Crystal record: Mg4TiAg5 (P4/mmm)

This crystal was modelled from Mg4ZrAg5 (P4/mmm) by replacing Zr by Ti.

The geometry is from r2SCAN (VASP, 450 eV cutoff) under symmetry constraints. Single-point runs followed with LAK (VASP). Values from PBEsol (VASP) and the machine-learned potential PET-OMat-S follow a separate relaxation.

Computing times, on virtual CPUs of a shared AMD EPYC server
Method | k-points | One run
r2SCAN (VASP) | 9×9×2 | 7.5 min on 2 CPUs
PBEsol (VASP) | 9×9×2 | 5.9 min on 1 CPU
r2SCAN+SOC (VASP) | 9×9×2 | 6 min on 8 CPUs
LAK (VASP) | 9×9×2 | 40 min on 2 CPUs
TM (VASP) | 9×9×2 | 2.8 min on 16 CPUs
PET-OMat-S | n/a | under 1 s on 1 CPU
One run is the wall time to compute the 10-atom cell from scratch, at fixed geometry with those k-points, plus any analysis of its bands, orbitals and charges, which differs between methods.

r2SCAN tends to overstate a metal's moments. Optical values are for the mean permittivity over polarisations, from direct transitions, broadened by 0.1 eV or more, and lack excitons, local fields and phonons. They have a k-mesh of their own (14×14×4), which can leave them a few per cent off. Free electrons have Gaussian fillings of 0.2 eV here, and an assumed damping of 0.1 eV. In tests on known metals, the reflectance of orange or red light was typically 5 points off, but up to 30 in coloured ones such as copper and gold. In tests on known crystals, the index and extinction at 193 nm were typically 0.1 off, and at times 0.6. Bulk Mg4TiAg5 was computed with parallel spins. At its relaxed geometry under PBEsol, one antiparallel start ends about 50 meV per magnetic atom higher, and no other order was tried.

The crystal is tetragonal (P4/mmm). Its primitive cell in POSCAR format:
Mg4TiAg5
1.0
0 -2.2218 2.2218
0 2.2218 2.2218
-17.9961 0 0
Mg Ti Ag
4 1 5
Direct
0 0 0.2
0 0 0.8
0 0 0.4004
0 0 0.5996
0 0 0
0.5 0.5 0.5
0.5 0.5 0.1009
0.5 0.5 0.8991
0.5 0.5 0.3007
0.5 0.5 0.6993

Property | r2SCAN | PBEsol | PET-OMat-S | LAK
Formation energy (eV/atom) | −0.151 | −0.175 | −0.177 | n/a
Spin moment per atom (μB) | 0.11 | 0.10 | n/a | 0.11
Volume per atom (Å³) | 17.77 | 17.44 | 18.32 | n/a
Reflectance at 589 nm (%) | 65.6 | 68.3 | n/a | 60.2
Refractive index at 589 nm | 2.20 | 2.02 | n/a | 2.11
Extinction coefficient at 193 nm | 1.48 | 1.54 | n/a | 1.47

It has no band gap in r2SCAN, and the states at the Fermi level are mainly Ti d and Ag p.

At 0 K, PET-OMat-S finds a vibration that is very soft or unstable.